Relaxed structures: W2MoS5Se

Sheets with different numbers of layers were taken from layered W2MoS5Se, stacked as in the bulk. Each sheet stands free in vacuum, and its atoms and in-plane lattice relaxed.

W2MoS5Se (Cm), relaxed in r2SCAN+D3(BJ):
{"group": "Cm", "cell": {"a": 12.633, "b": 3.192, "c": 9.672, "beta": 122.01}, "sites": [["Mo", "2a", 0.3314, 0, 0.666], ["S", "2a", 0.0032, 0, 0.2497], ["S", "2a", 0.0528, 0.5, 0.8594], ["S", "2a", 0.1654, 0.5, 0.5822], ["S", "2a", 0.3331, 0, 0.9162], ["S", "2a", 0.3887, 0.5, 0.531], ["Se", "2a", 0.2331, 0, 0.1924], ["W", "2a", 0.1687, 0.5, 0.3367], ["W", "2a", 0.4985, 0.5, 0.9977]]}

W2MoS5Se (Cm), relaxed in PBE+D3(BJ):
{"group": "Cm", "cell": {"a": 12.331, "b": 3.178, "c": 9.546, "beta": 121.27}, "sites": [["Mo", "2a", 0.3315, 0, 0.6661], ["S", "2a", 0.0562, 0.5, 0.8584], ["S", "2a", 0.162, 0.5, 0.5836], ["S", "2a", 0.329, 0, 0.9165], ["S", "2a", 0.3925, 0.5, 0.5303], ["S", "2a", 0.4995, 0.5, 0.2509], ["Se", "2a", 0.2373, 0, 0.1911], ["W", "2a", 0.1686, 0.5, 0.3368], ["W", "2a", 0.4982, 0.5, 0.9977]]}

A sheet of W2MoS5Se (Cm), 1 layer, relaxed in r2SCAN+D3(BJ):
9
Lattice="8.4412 0.0001 0 -0.604 3.1355 0 0 0 16.3111" pbc="T T F"
Se 0.612 1.744 6.508
S 3.647 0.702 6.693
S 6.014 2.784 6.689
W 1.842 0.355 8.223
W 7.225 1.392 8.229
Mo 4.222 2.439 8.252
S 3.616 0.697 9.803
S 0.613 1.744 9.752
S 6.044 2.79 9.794

A sheet of W2MoS5Se (Cm), 1 layer, relaxed in PBE+D3(BJ):
9
Lattice="8.4032 -0.0002 0 -0.6014 3.122 0 0 0 16.3111" pbc="T T F"
Se 0.609 1.736 6.489
S 3.633 0.7 6.68
S 5.984 2.772 6.675
W 1.833 0.353 8.225
W 7.192 1.385 8.229
Mo 4.204 2.429 8.252
S 3.603 0.694 9.815
S 0.61 1.736 9.77
S 6.013 2.777 9.808

A sheet of W2MoS5Se (Cm), 2 layers, relaxed in r2SCAN+D3(BJ):
18
Lattice="8.4398 0.0001 0 -0.6039 3.1349 0 0 0 22.4105" pbc="T T F"
Se 0.608 1.743 6.418
S 3.645 0.702 6.601
S 6.011 2.784 6.602
W 1.841 0.355 8.131
W 7.222 1.391 8.142
Mo 4.218 2.438 8.163
S 3.613 0.696 9.713
S 0.616 1.744 9.658
S 6.036 2.788 9.704
Se 0.021 0.004 12.705
S 5.422 1.045 12.876
S 2.447 2.097 12.879
Mo 3.629 0.699 14.437
W 0.646 1.75 14.416
W 6.027 2.787 14.418
S 0.02 0.004 15.944
S 5.448 1.05 15.981
S 2.423 2.092 15.99

A sheet of W2MoS5Se (Cm), 2 layers, relaxed in PBE+D3(BJ):
18
Lattice="8.4016 -0.0001 0 -0.6013 3.1212 0 0 0 22.4105" pbc="T T F"
Se 0.604 1.735 6.48
S 3.631 0.7 6.669
S 5.982 2.771 6.67
W 1.833 0.353 8.213
W 7.188 1.385 8.225
Mo 4.198 2.427 8.243
S 3.599 0.693 9.806
S 0.615 1.737 9.753
S 6.003 2.775 9.799
Se 0.021 0.004 12.609
S 5.397 1.04 12.782
S 2.438 2.088 12.785
W 0.643 1.742 14.337
W 5.999 2.774 14.338
Mo 3.614 0.696 14.355
S 0.019 0.004 15.882
S 5.42 1.044 15.914
S 2.416 2.084 15.921
